Relaxed structures: NbIr3

In NbIr3, one Ir atom in 24 was replaced by Si, V or Cr. All runs used one cell of 32 atoms, in which the atoms and the lattice relaxed.

NbIr3 (Pm-3m), relaxed in HSEsol:
{"group": "Pm-3m", "cell": {"a": 3.858}, "sites": [["Ir", "3c", 0, 0.5, 0.5], ["Nb", "1a", 0, 0, 0]]}

Si substituting for Ir in NbIr3 (Pm-3m), 1 in 24, relaxed in r2SCAN:
{"group": "P4/mmm", "cell": {"a": 7.822, "c": 7.74}, "sites": [["Ir", "1b", 0, 0, 0.5], ["Ir", "1c", 0.5, 0.5, 0], ["Ir", "1d", 0.5, 0.5, 0.5], ["Ir", "2e", 0, 0.5, 0.5], ["Ir", "2f", 0, 0.5, 0], ["Ir", "8s", 0, 0.2497, 0.2475], ["Ir", "8t", 0.25, 0.5, 0.2502], ["Nb", "4j", 0.2537, 0.2537, 0], ["Nb", "4k", 0.2499, 0.2499, 0.5], ["Si", "1a", 0, 0, 0]]}

Si substituting for Ir in NbIr3 (Pm-3m), 1 in 24, relaxed in PBEsol:
{"group": "P4/mmm", "cell": {"a": 7.784, "c": 7.71}, "sites": [["Ir", "1b", 0, 0, 0.5], ["Ir", "1c", 0.5, 0.5, 0], ["Ir", "1d", 0.5, 0.5, 0.5], ["Ir", "2e", 0, 0.5, 0.5], ["Ir", "2f", 0, 0.5, 0], ["Ir", "8s", 0, 0.2499, 0.2478], ["Ir", "8t", 0.25, 0.5, 0.2501], ["Nb", "4j", 0.2534, 0.2534, 0], ["Nb", "4k", 0.25, 0.25, 0.5], ["Si", "1a", 0, 0, 0]]}

Si substituting for Ir in NbIr3 (Pm-3m), 1 in 24, relaxed in r2SCAN+rVV10:
{"group": "P4/mmm", "cell": {"a": 7.8, "c": 7.721}, "sites": [["Ir", "1b", 0, 0, 0.5], ["Ir", "1c", 0.5, 0.5, 0], ["Ir", "1d", 0.5, 0.5, 0.5], ["Ir", "2e", 0, 0.5, 0.5], ["Ir", "2f", 0, 0.5, 0], ["Ir", "8s", 0, 0.2497, 0.2475], ["Ir", "8t", 0.25, 0.5, 0.2502], ["Nb", "4j", 0.2536, 0.2536, 0], ["Nb", "4k", 0.25, 0.25, 0.5], ["Si", "1a", 0, 0, 0]]}

Si substituting for Ir in NbIr3 (Pm-3m), 1 in 24, relaxed in HSEsol:
{"group": "P4/mmm", "cell": {"a": 7.74, "c": 7.66}, "sites": [["Ir", "1b", 0, 0, 0.5], ["Ir", "1c", 0.5, 0.5, 0], ["Ir", "1d", 0.5, 0.5, 0.5], ["Ir", "2e", 0, 0.5, 0.5], ["Ir", "2f", 0, 0.5, 0], ["Ir", "8s", 0, 0.2499, 0.2478], ["Ir", "8t", 0.2499, 0.5, 0.2501], ["Nb", "4j", 0.2542, 0.2542, 0], ["Nb", "4k", 0.25, 0.25, 0.5], ["Si", "1a", 0, 0, 0]]}

Si substituting for Ir in NbIr3 (Pm-3m), 1 in 24, relaxed in HSE06:
{"group": "P4/mmm", "cell": {"a": 7.785, "c": 7.703}, "sites": [["Ir", "1b", 0, 0, 0.5], ["Ir", "1c", 0.5, 0.5, 0], ["Ir", "1d", 0.5, 0.5, 0.5], ["Ir", "2e", 0, 0.5, 0.5], ["Ir", "2f", 0, 0.5, 0], ["Ir", "8s", 0, 0.2498, 0.2477], ["Ir", "8t", 0.25, 0.5, 0.2502], ["Nb", "4j", 0.2543, 0.2543, 0], ["Nb", "4k", 0.2499, 0.2499, 0.5], ["Si", "1a", 0, 0, 0]]}

V substituting for Ir in NbIr3 (Pm-3m), 1 in 24, relaxed in r2SCAN:
{"group": "P4/mmm", "cell": {"a": 7.811, "c": 7.771}, "sites": [["Ir", "1b", 0, 0, 0.5], ["Ir", "1c", 0.5, 0.5, 0], ["Ir", "1d", 0.5, 0.5, 0.5], ["Ir", "2e", 0, 0.5, 0.5], ["Ir", "2f", 0, 0.5, 0], ["Ir", "8s", 0, 0.2497, 0.247], ["Ir", "8t", 0.2498, 0.5, 0.2514], ["Nb", "4j", 0.2506, 0.2506, 0], ["Nb", "4k", 0.25, 0.25, 0.5], ["V", "1a", 0, 0, 0]]}

V substituting for Ir in NbIr3 (Pm-3m), 1 in 24, relaxed in PBEsol:
{"group": "P4/mmm", "cell": {"a": 7.774, "c": 7.736}, "sites": [["Ir", "1b", 0, 0, 0.5], ["Ir", "1c", 0.5, 0.5, 0], ["Ir", "1d", 0.5, 0.5, 0.5], ["Ir", "2e", 0, 0.5, 0.5], ["Ir", "2f", 0, 0.5, 0], ["Ir", "8s", 0, 0.2497, 0.2469], ["Ir", "8t", 0.2498, 0.5, 0.2514], ["Nb", "4j", 0.2507, 0.2507, 0], ["Nb", "4k", 0.2499, 0.2499, 0.5], ["V", "1a", 0, 0, 0]]}

V substituting for Ir in NbIr3 (Pm-3m), 1 in 24, relaxed in r2SCAN+rVV10:
{"group": "P4/mmm", "cell": {"a": 7.79, "c": 7.75}, "sites": [["Ir", "1b", 0, 0, 0.5], ["Ir", "1c", 0.5, 0.5, 0], ["Ir", "1d", 0.5, 0.5, 0.5], ["Ir", "2e", 0, 0.5, 0.5], ["Ir", "2f", 0, 0.5, 0], ["Ir", "8s", 0, 0.2497, 0.2471], ["Ir", "8t", 0.2498, 0.5, 0.2514], ["Nb", "4j", 0.2506, 0.2506, 0], ["Nb", "4k", 0.25, 0.25, 0.5], ["V", "1a", 0, 0, 0]]}

V substituting for Ir in NbIr3 (Pm-3m), 1 in 24, relaxed in HSEsol:
{"group": "P4/mmm", "cell": {"a": 7.727, "c": 7.69}, "sites": [["Ir", "1b", 0, 0, 0.5], ["Ir", "1c", 0.5, 0.5, 0], ["Ir", "1d", 0.5, 0.5, 0.5], ["Ir", "2e", 0, 0.5, 0.5], ["Ir", "2f", 0, 0.5, 0], ["Ir", "8s", 0, 0.2498, 0.2474], ["Ir", "8t", 0.2499, 0.5, 0.2511], ["Nb", "4j", 0.2503, 0.2503, 0], ["Nb", "4k", 0.2503, 0.2503, 0.5], ["V", "1a", 0, 0, 0]]}

V substituting for Ir in NbIr3 (Pm-3m), 1 in 24, relaxed in HSE06:
{"group": "P4/mmm", "cell": {"a": 7.772, "c": 7.735}, "sites": [["Ir", "1b", 0, 0, 0.5], ["Ir", "1c", 0.5, 0.5, 0], ["Ir", "1d", 0.5, 0.5, 0.5], ["Ir", "2e", 0, 0.5, 0.5], ["Ir", "2f", 0, 0.5, 0], ["Ir", "8s", 0, 0.2498, 0.2475], ["Ir", "8t", 0.2499, 0.5, 0.2511], ["Nb", "4j", 0.2504, 0.2504, 0], ["Nb", "4k", 0.2503, 0.2503, 0.5], ["V", "1a", 0, 0, 0]]}

Cr substituting for Ir in NbIr3 (Pm-3m), 1 in 24, spin-polarized, relaxed in r2SCAN:
{"group": "P4/mmm", "cell": {"a": 7.814, "c": 7.767}, "sites": [["Cr", "1a", 0, 0, 0], ["Ir", "1b", 0, 0, 0.5], ["Ir", "1c", 0.5, 0.5, 0], ["Ir", "1d", 0.5, 0.5, 0.5], ["Ir", "2e", 0, 0.5, 0.5], ["Ir", "2f", 0, 0.5, 0], ["Ir", "8s", 0, 0.2495, 0.2475], ["Ir", "8t", 0.2499, 0.5, 0.2506], ["Nb", "4j", 0.2526, 0.2526, 0], ["Nb", "4k", 0.2494, 0.2494, 0.5]]}

Cr substituting for Ir in NbIr3 (Pm-3m), 1 in 24, spin-polarized, relaxed in PBEsol:
{"group": "P4/mmm", "cell": {"a": 7.76, "c": 7.744}, "sites": [["Cr", "1a", 0, 0, 0], ["Ir", "1b", 0, 0, 0.5], ["Ir", "1c", 0.5, 0.5, 0], ["Ir", "1d", 0.5, 0.5, 0.5], ["Ir", "2e", 0, 0.5, 0.5], ["Ir", "2f", 0, 0.5, 0], ["Ir", "8s", 0, 0.2491, 0.2475], ["Ir", "8t", 0.2498, 0.5, 0.2509], ["Nb", "4j", 0.2486, 0.2486, 0], ["Nb", "4k", 0.2501, 0.2501, 0.5]]}

Cr substituting for Ir in NbIr3 (Pm-3m), 1 in 24, spin-polarized, relaxed in r2SCAN+rVV10:
{"group": "P4/mmm", "cell": {"a": 7.792, "c": 7.746}, "sites": [["Cr", "1a", 0, 0, 0], ["Ir", "1b", 0, 0, 0.5], ["Ir", "1c", 0.5, 0.5, 0], ["Ir", "1d", 0.5, 0.5, 0.5], ["Ir", "2e", 0, 0.5, 0.5], ["Ir", "2f", 0, 0.5, 0], ["Ir", "8s", 0, 0.2494, 0.2475], ["Ir", "8t", 0.2499, 0.5, 0.2506], ["Nb", "4j", 0.2524, 0.2524, 0], ["Nb", "4k", 0.2494, 0.2494, 0.5]]}

Cr substituting for Ir in NbIr3 (Pm-3m), 1 in 24, spin-polarized, relaxed in HSEsol:
{"group": "P4/mmm", "cell": {"a": 7.735, "c": 7.685}, "sites": [["Cr", "1a", 0, 0, 0], ["Ir", "1b", 0, 0, 0.5], ["Ir", "1c", 0.5, 0.5, 0], ["Ir", "1d", 0.5, 0.5, 0.5], ["Ir", "2e", 0, 0.5, 0.5], ["Ir", "2f", 0, 0.5, 0], ["Ir", "8s", 0, 0.2497, 0.2484], ["Ir", "8t", 0.25, 0.5, 0.2504], ["Nb", "4j", 0.2531, 0.2531, 0], ["Nb", "4k", 0.2495, 0.2495, 0.5]]}

Cr substituting for Ir in NbIr3 (Pm-3m), 1 in 24, spin-polarized, relaxed in HSE06:
{"group": "P4/mmm", "cell": {"a": 7.781, "c": 7.73}, "sites": [["Cr", "1a", 0, 0, 0], ["Ir", "1b", 0, 0, 0.5], ["Ir", "1c", 0.5, 0.5, 0], ["Ir", "1d", 0.5, 0.5, 0.5], ["Ir", "2e", 0, 0.5, 0.5], ["Ir", "2f", 0, 0.5, 0], ["Ir", "8s", 0, 0.2498, 0.2486], ["Ir", "8t", 0.25, 0.5, 0.2504], ["Nb", "4j", 0.2534, 0.2534, 0], ["Nb", "4k", 0.2494, 0.2494, 0.5]]}
